Relaxed structures: AuAl2

In AuAl2, one Al atom in 16 was replaced by Nb, W or Ir. All runs used one cell of 24 atoms, in which the atoms and the lattice relaxed.

AuAl2 (Fm-3m), relaxed in N12 (VASP):
{"group": "Fm-3m", "cell": {"a": 5.981}, "sites": [["Al", "8c", 0.25, 0.25, 0.25], ["Au", "4a", 0, 0, 0]]}

Nb substituting for Al in AuAl2 (Fm-3m), 1 in 16, relaxed in r2SCAN (our DFT code):
{"group": "F-43m", "cell": {"a": 12.071}, "sites": [["Al", "4b", 0, 0, 0.5], ["Al", "4c", 0.25, 0.25, 0.25], ["Al", "4d", 0.25, 0.25, 0.75], ["Al", "24f", 0, 0, 0.2513], ["Al", "24g", 0.0015, 0.25, 0.25], ["Au", "16e", 0.1248, 0.1248, 0.6248], ["Au", "16e", 0.1259, 0.1259, 0.1259], ["Nb", "4a", 0, 0, 0]]}

Nb substituting for Al in AuAl2 (Fm-3m), 1 in 16, relaxed in PBEsol (our DFT code):
{"group": "F-43m", "cell": {"a": 12.048}, "sites": [["Al", "4b", 0, 0, 0.5], ["Al", "4c", 0.25, 0.25, 0.25], ["Al", "4d", 0.25, 0.25, 0.75], ["Al", "24f", 0, 0, 0.2503], ["Al", "24g", 0.0012, 0.25, 0.25], ["Au", "16e", 0.1248, 0.1248, 0.6248], ["Au", "16e", 0.126, 0.126, 0.126], ["Nb", "4a", 0, 0, 0]]}

Nb substituting for Al in AuAl2 (Fm-3m), 1 in 16, relaxed in N12 (VASP):
{"group": "F-43m", "cell": {"a": 12.007}, "sites": [["Al", "4b", 0, 0, 0.5], ["Al", "4c", 0.25, 0.25, 0.25], ["Al", "4d", 0.25, 0.25, 0.75], ["Al", "24f", 0, 0, 0.2499], ["Al", "24g", 0.0008, 0.25, 0.25], ["Au", "16e", 0.1247, 0.1247, 0.6247], ["Au", "16e", 0.1266, 0.1266, 0.1266], ["Nb", "4a", 0, 0, 0]]}

Nb substituting for Al in AuAl2 (Fm-3m), 1 in 16, relaxed in r2SCAN+SOC (our DFT code):
{"group": "F-43m", "cell": {"a": 12.042}, "sites": [["Al", "4b", 0, 0, 0.5], ["Al", "4c", 0.25, 0.25, 0.25], ["Al", "4d", 0.25, 0.25, 0.75], ["Al", "24f", 0, 0, 0.2516], ["Al", "24g", 0.0014, 0.25, 0.25], ["Au", "16e", 0.1248, 0.1248, 0.6248], ["Au", "16e", 0.1258, 0.1258, 0.1258], ["Nb", "4a", 0, 0, 0]]}

Nb substituting for Al in AuAl2 (Fm-3m), 1 in 16, relaxed in HSE06 (our DFT code):
{"group": "F-43m", "cell": {"a": 12.076}, "sites": [["Al", "4b", 0, 0, 0.5], ["Al", "4c", 0.25, 0.25, 0.25], ["Al", "4d", 0.25, 0.25, 0.75], ["Al", "24f", 0, 0, 0.2506], ["Al", "24g", 0.0017, 0.25, 0.25], ["Au", "16e", 0.1247, 0.1247, 0.6247], ["Au", "16e", 0.1256, 0.1256, 0.1256], ["Nb", "4a", 0, 0, 0]]}

W substituting for Al in AuAl2 (Fm-3m), 1 in 16, relaxed in r2SCAN (our DFT code):
{"group": "F-43m", "cell": {"a": 12.034}, "sites": [["Al", "4b", 0, 0, 0.5], ["Al", "4c", 0.25, 0.25, 0.25], ["Al", "4d", 0.25, 0.25, 0.75], ["Al", "24f", 0, 0, 0.2489], ["Al", "24g", 0.0018, 0.25, 0.25], ["Au", "16e", 0.1248, 0.1248, 0.6248], ["Au", "16e", 0.1249, 0.1249, 0.1249], ["W", "4a", 0, 0, 0]]}

W substituting for Al in AuAl2 (Fm-3m), 1 in 16, relaxed in PBEsol (our DFT code):
{"group": "F-43m", "cell": {"a": 12.014}, "sites": [["Al", "4b", 0, 0, 0.5], ["Al", "4c", 0.25, 0.25, 0.25], ["Al", "4d", 0.25, 0.25, 0.75], ["Al", "24f", 0, 0, 0.2482], ["Al", "24g", 0.0015, 0.25, 0.25], ["Au", "16e", 0.1247, 0.1247, 0.6247], ["Au", "16e", 0.125, 0.125, 0.125], ["W", "4a", 0, 0, 0]]}

W substituting for Al in AuAl2 (Fm-3m), 1 in 16, relaxed in N12 (VASP):
{"group": "F-43m", "cell": {"a": 11.972}, "sites": [["Al", "4b", 0, 0, 0.5], ["Al", "4c", 0.25, 0.25, 0.25], ["Al", "4d", 0.25, 0.25, 0.75], ["Al", "24f", 0, 0, 0.2474], ["Al", "24g", 0.0012, 0.25, 0.25], ["Au", "16e", 0.1246, 0.1246, 0.6246], ["Au", "16e", 0.1257, 0.1257, 0.1257], ["W", "4a", 0, 0, 0]]}

W substituting for Al in AuAl2 (Fm-3m), 1 in 16, relaxed in r2SCAN+SOC (our DFT code):
{"group": "F-43m", "cell": {"a": 12.007}, "sites": [["Al", "4b", 0, 0, 0.5], ["Al", "4c", 0.25, 0.25, 0.25], ["Al", "4d", 0.25, 0.25, 0.75], ["Al", "24f", 0, 0, 0.2493], ["Al", "24g", 0.0016, 0.25, 0.25], ["Au", "16e", 0.1248, 0.1248, 0.6248], ["Au", "16e", 0.1249, 0.1249, 0.1249], ["W", "4a", 0, 0, 0]]}

W substituting for Al in AuAl2 (Fm-3m), 1 in 16, relaxed in HSE06 (our DFT code):
{"group": "F-43m", "cell": {"a": 12.038}, "sites": [["Al", "4b", 0, 0, 0.5], ["Al", "4c", 0.25, 0.25, 0.25], ["Al", "4d", 0.25, 0.25, 0.75], ["Al", "24f", 0, 0, 0.2483], ["Al", "24g", 0.0019, 0.25, 0.25], ["Au", "16e", 0.1247, 0.1247, 0.1247], ["Au", "16e", 0.1247, 0.1247, 0.6247], ["W", "4a", 0, 0, 0]]}

Ir substituting for Al in AuAl2 (Fm-3m), 1 in 16, relaxed in r2SCAN (our DFT code):
{"group": "F-43m", "cell": {"a": 12.015}, "sites": [["Al", "4b", 0, 0, 0.5], ["Al", "4c", 0.25, 0.25, 0.25], ["Al", "4d", 0.25, 0.25, 0.75], ["Al", "24f", 0, 0, 0.2432], ["Al", "24g", 0.0018, 0.25, 0.75], ["Au", "16e", 0.1247, 0.1247, 0.6247], ["Au", "16e", 0.1287, 0.1287, 0.1287], ["Ir", "4a", 0, 0, 0]]}

Ir substituting for Al in AuAl2 (Fm-3m), 1 in 16, relaxed in PBEsol (our DFT code):
{"group": "F-43m", "cell": {"a": 11.999}, "sites": [["Al", "4b", 0, 0, 0.5], ["Al", "4c", 0.25, 0.25, 0.25], ["Al", "4d", 0.25, 0.25, 0.75], ["Al", "24f", 0, 0, 0.2415], ["Al", "24g", 0.0018, 0.25, 0.75], ["Au", "16e", 0.1246, 0.1246, 0.6246], ["Au", "16e", 0.129, 0.129, 0.129], ["Ir", "4a", 0, 0, 0]]}

Ir substituting for Al in AuAl2 (Fm-3m), 1 in 16, relaxed in N12 (VASP):
{"group": "F-43m", "cell": {"a": 11.961}, "sites": [["Al", "4b", 0, 0, 0.5], ["Al", "4c", 0.25, 0.25, 0.25], ["Al", "4d", 0.25, 0.25, 0.75], ["Al", "24f", 0, 0, 0.2404], ["Al", "24g", 0.0025, 0.25, 0.75], ["Au", "16e", 0.1243, 0.1243, 0.6243], ["Au", "16e", 0.1299, 0.1299, 0.1299], ["Ir", "4a", 0, 0, 0]]}

Ir substituting for Al in AuAl2 (Fm-3m), 1 in 16, relaxed in LDA (VASP):
{"group": "F-43m", "cell": {"a": 11.928}, "sites": [["Al", "4b", 0, 0, 0.5], ["Al", "4c", 0.25, 0.25, 0.25], ["Al", "4d", 0.25, 0.25, 0.75], ["Al", "24f", 0, 0, 0.2416], ["Al", "24g", 0.0018, 0.25, 0.75], ["Au", "16e", 0.1246, 0.1246, 0.6246], ["Au", "16e", 0.1291, 0.1291, 0.1291], ["Ir", "4a", 0, 0, 0]]}

Ir substituting for Al in AuAl2 (Fm-3m), 1 in 16, relaxed in r2SCAN+SOC (our DFT code):
{"group": "F-43m", "cell": {"a": 11.99}, "sites": [["Al", "4b", 0, 0, 0.5], ["Al", "4c", 0.25, 0.25, 0.25], ["Al", "4d", 0.25, 0.25, 0.75], ["Al", "24f", 0, 0, 0.2439], ["Al", "24g", 0.0017, 0.25, 0.75], ["Au", "16e", 0.1248, 0.1248, 0.6248], ["Au", "16e", 0.1286, 0.1286, 0.1286], ["Ir", "4a", 0, 0, 0]]}

Ir substituting for Al in AuAl2 (Fm-3m), 1 in 16, relaxed in HSE06 (our DFT code):
{"group": "F-43m", "cell": {"a": 12.024}, "sites": [["Al", "4b", 0, 0, 0.5], ["Al", "4c", 0.25, 0.25, 0.25], ["Al", "4d", 0.25, 0.25, 0.75], ["Al", "24f", 0, 0, 0.242], ["Al", "24g", 0.0019, 0.25, 0.75], ["Au", "16e", 0.1247, 0.1247, 0.6247], ["Au", "16e", 0.1288, 0.1288, 0.1288], ["Ir", "4a", 0, 0, 0]]}

Ir substituting for Al in AuAl2 (Fm-3m), 1 in 16, relaxed in HISS (our DFT code):
{"group": "F-43m", "cell": {"a": 11.994}, "sites": [["Al", "4b", 0, 0, 0.5], ["Al", "4c", 0.25, 0.25, 0.25], ["Al", "4d", 0.25, 0.25, 0.75], ["Al", "24f", 0, 0, 0.2432], ["Al", "24g", 0.0019, 0.25, 0.75], ["Au", "16e", 0.1248, 0.1248, 0.6248], ["Au", "16e", 0.1283, 0.1283, 0.1283], ["Ir", "4a", 0, 0, 0]]}
